Relaxed structures: Se

Biaxial strain was applied to pure Se in the (001) plane. Positive strain is tensile. The atoms and the rest of the lattice relaxed, so that the only stress is the imposed one.

Se (P21/c), relaxed in r2SCAN+D3(BJ) (VASP):
{"group": "P2_1/c", "cell": {"a": 9.305, "b": 8.128, "c": 12.908, "beta": 92.78}, "sites": [["Se", "4e", 0.0498, 0.0841, 0.8534], ["Se", "4e", 0.1422, 0.1597, 0.591], ["Se", "4e", 0.158, 0.1694, 0.4094], ["Se", "4e", 0.2378, 0.6015, 0.3307], ["Se", "4e", 0.2437, 0.7262, 0.9771], ["Se", "4e", 0.3367, 0.5217, 0.7125], ["Se", "4e", 0.3653, 0.2471, 0.6614], ["Se", "4e", 0.4363, 0.6893, 0.587]]}

Se (P21/c), relaxed in rev-vdW-DF2 (VASP):
{"group": "P2_1/c", "cell": {"a": 9.103, "b": 8.015, "c": 12.909, "beta": 90.46}, "sites": [["Se", "4e", 0.0435, 0.0862, 0.8578], ["Se", "4e", 0.137, 0.1494, 0.599], ["Se", "4e", 0.158, 0.1604, 0.4133], ["Se", "4e", 0.2425, 0.6007, 0.331], ["Se", "4e", 0.2448, 0.7206, 0.9795], ["Se", "4e", 0.3341, 0.5253, 0.7158], ["Se", "4e", 0.3674, 0.2416, 0.6646], ["Se", "4e", 0.4443, 0.695, 0.5864]]}

Se (P21/c), -0.5% biaxial strain in the (001) plane, relaxed in r2SCAN+D3(BJ) (VASP):
{"group": "P2_1/c", "cell": {"a": 9.242, "b": 8.083, "c": 12.971, "beta": 92.32}, "sites": [["Se", "4e", 0.05, 0.0847, 0.8549], ["Se", "4e", 0.1418, 0.1585, 0.5917], ["Se", "4e", 0.1591, 0.168, 0.411], ["Se", "4e", 0.2398, 0.6013, 0.3319], ["Se", "4e", 0.2443, 0.7253, 0.9775], ["Se", "4e", 0.3357, 0.5228, 0.7121], ["Se", "4e", 0.3655, 0.2466, 0.6617], ["Se", "4e", 0.4372, 0.6906, 0.5868]]}

Se (P21/c), -0.5% biaxial strain in the (001) plane, relaxed in rev-vdW-DF2 (VASP):
{"group": "P2_1/c", "cell": {"a": 9.059, "b": 7.976, "c": 12.961, "beta": 90.09}, "sites": [["Se", "4e", 0.0434, 0.0861, 0.8586], ["Se", "4e", 0.1364, 0.1484, 0.5992], ["Se", "4e", 0.1588, 0.1597, 0.414], ["Se", "4e", 0.2442, 0.6007, 0.3316], ["Se", "4e", 0.2453, 0.7199, 0.9797], ["Se", "4e", 0.3332, 0.5259, 0.7153], ["Se", "4e", 0.3674, 0.2407, 0.6644], ["Se", "4e", 0.4452, 0.6959, 0.5861]]}

Se (P21/c), -1% biaxial strain in the (001) plane, relaxed in r2SCAN+D3(BJ) (VASP):
{"group": "P2_1/c", "cell": {"a": 9.195, "b": 8.043, "c": 13.028, "beta": 91.8}, "sites": [["Se", "4e", 0.0503, 0.0851, 0.8569], ["Se", "4e", 0.1412, 0.1574, 0.5931], ["Se", "4e", 0.1601, 0.1669, 0.4131], ["Se", "4e", 0.2418, 0.601, 0.3334], ["Se", "4e", 0.2449, 0.7245, 0.9782], ["Se", "4e", 0.3343, 0.5239, 0.7122], ["Se", "4e", 0.3654, 0.2463, 0.6622], ["Se", "4e", 0.4378, 0.6917, 0.587]]}

Se (P21/c), -1% biaxial strain in the (001) plane, relaxed in rev-vdW-DF2 (VASP):
{"group": "P2_1/c", "cell": {"a": 9.014, "b": 7.936, "c": 13.024, "beta": 90.52}, "sites": [["Se", "4e", 0.0438, 0.5859, 0.6391], ["Se", "4e", 0.1355, 0.6474, 0.8992], ["Se", "4e", 0.16, 0.6592, 0.0836], ["Se", "4e", 0.246, 0.2191, 0.5191], ["Se", "4e", 0.2469, 0.1003, 0.1666], ["Se", "4e", 0.331, 0.0271, 0.7844], ["Se", "4e", 0.3669, 0.7404, 0.8349], ["Se", "4e", 0.4457, 0.1968, 0.9135]]}

Se (P21/c), -1.5% biaxial strain in the (001) plane, relaxed in r2SCAN+D3(BJ) (VASP):
{"group": "P2_1/c", "cell": {"a": 9.147, "b": 8.002, "c": 13.088, "beta": 91.28}, "sites": [["Se", "4e", 0.0508, 0.0855, 0.8588], ["Se", "4e", 0.1406, 0.1563, 0.5945], ["Se", "4e", 0.1611, 0.1658, 0.4151], ["Se", "4e", 0.2439, 0.6006, 0.3349], ["Se", "4e", 0.2455, 0.7238, 0.979], ["Se", "4e", 0.3329, 0.5249, 0.7122], ["Se", "4e", 0.3652, 0.2458, 0.6628], ["Se", "4e", 0.4383, 0.6928, 0.5871]]}

Se (P21/c), -1.5% biaxial strain in the (001) plane, relaxed in rev-vdW-DF2 (VASP):
{"group": "P2_1/c", "cell": {"a": 8.969, "b": 7.896, "c": 13.079, "beta": 90.94}, "sites": [["Se", "4e", 0.0436, 0.5858, 0.638], ["Se", "4e", 0.1347, 0.6463, 0.8986], ["Se", "4e", 0.1608, 0.6585, 0.0825], ["Se", "4e", 0.2465, 0.2185, 0.5187], ["Se", "4e", 0.2488, 0.1001, 0.1657], ["Se", "4e", 0.3297, 0.0278, 0.7846], ["Se", "4e", 0.3669, 0.7396, 0.8349], ["Se", "4e", 0.4464, 0.1975, 0.9137]]}

Se (P21/c), -1.5% biaxial strain in the (001) plane, other dimensions held, relaxed in r2SCAN+D3(BJ) (VASP):
{"group": "P2_1/c", "cell": {"a": 9.15, "b": 8.002, "c": 12.927, "beta": 92.47}, "sites": [["Se", "4e", 0.0476, 0.0841, 0.8537], ["Se", "4e", 0.1401, 0.1567, 0.5914], ["Se", "4e", 0.1581, 0.1662, 0.41], ["Se", "4e", 0.2403, 0.6023, 0.3309], ["Se", "4e", 0.2447, 0.7233, 0.9773], ["Se", "4e", 0.3368, 0.5234, 0.7122], ["Se", "4e", 0.3664, 0.2445, 0.6618], ["Se", "4e", 0.4402, 0.6923, 0.5868]]}

Se (P21/c), -1.5% biaxial strain in the (001) plane, other dimensions held, relaxed in rev-vdW-DF2 (VASP):
{"group": "P2_1/c", "cell": {"a": 8.968, "b": 7.896, "c": 12.907, "beta": 90.5}, "sites": [["Se", "4e", 0.0407, 0.0853, 0.8567], ["Se", "4e", 0.1349, 0.1467, 0.5986], ["Se", "4e", 0.1581, 0.1582, 0.4126], ["Se", "4e", 0.2447, 0.6016, 0.3303], ["Se", "4e", 0.2451, 0.7182, 0.9795], ["Se", "4e", 0.3343, 0.5268, 0.7155], ["Se", "4e", 0.3688, 0.2388, 0.6647], ["Se", "4e", 0.4483, 0.6979, 0.5863]]}
